Relaxed structures: WMoCSi

In WMoCSi, every Mo atom was replaced by Ti, Nb or Ta. Each began in the structure of WMoCSi, and the atoms and the lattice relaxed within its symmetry.

WMoCSi (Pmm2), relaxed in r2SCAN:
{"group": "Pmm2", "cell": {"a": 2.925, "b": 3.064, "c": 5.748}, "sites": [["C", "1b", 0, 0.5, 0.5027], ["Mo", "1d", 0.5, 0.5, 0.2149], ["Si", "1a", 0, 0, 0.9886], ["W", "1c", 0.5, 0, 0.6272]]}

WMoCSi (Pmm2), relaxed in PBEsol:
{"group": "Pmm2", "cell": {"a": 2.925, "b": 3.024, "c": 5.738}, "sites": [["C", "1b", 0, 0.5, 0.5018], ["Mo", "1d", 0.5, 0.5, 0.2168], ["Si", "1a", 0, 0, 0.9873], ["W", "1c", 0.5, 0, 0.6275]]}

WTiCSi (Pmm2), relaxed in PBEsol:
{"group": "Pmm2", "cell": {"a": 2.82, "b": 2.899, "c": 6.361}, "sites": [["C", "1b", 0, 0.5, 0.5014], ["Si", "1a", 0, 0, 0.9676], ["Ti", "1d", 0.5, 0.5, 0.2424], ["W", "1c", 0.5, 0, 0.6219]]}

WNbCSi (Pmm2), relaxed in r2SCAN:
{"group": "Pmm2", "cell": {"a": 2.854, "b": 2.892, "c": 6.598}, "sites": [["C", "1b", 0, 0.5, 0.5062], ["Nb", "1d", 0.5, 0.5, 0.2414], ["Si", "1a", 0, 0, 0.9606], ["W", "1c", 0.5, 0, 0.6252]]}

WTaCSi (Pmm2), relaxed in PBEsol:
{"group": "Pmm2", "cell": {"a": 2.849, "b": 2.87, "c": 6.535}, "sites": [["C", "1b", 0, 0.5, 0.5032], ["Si", "1a", 0, 0, 0.9619], ["Ta", "1d", 0.5, 0.5, 0.2419], ["W", "1c", 0.5, 0, 0.6263]]}

WNbCSi (Pmm2), held on the lattice of WMoCSi, relaxed in r2SCAN:
{"group": "Pmm2", "cell": {"a": 2.925, "b": 3.064, "c": 5.748}, "sites": [["C", "1b", 0, 0.5, 0.5139], ["Nb", "1d", 0.5, 0.5, 0.2218], ["Si", "1a", 0, 0, 0.9715], ["W", "1c", 0.5, 0, 0.6261]]}

WNbCSi (Pmm2), held on the lattice of WMoCSi, relaxed in PBEsol:
{"group": "Pmm2", "cell": {"a": 2.925, "b": 3.024, "c": 5.738}, "sites": [["C", "1b", 0, 0.5, 0.5133], ["Nb", "1d", 0.5, 0.5, 0.2219], ["Si", "1a", 0, 0, 0.9711], ["W", "1c", 0.5, 0, 0.627]]}
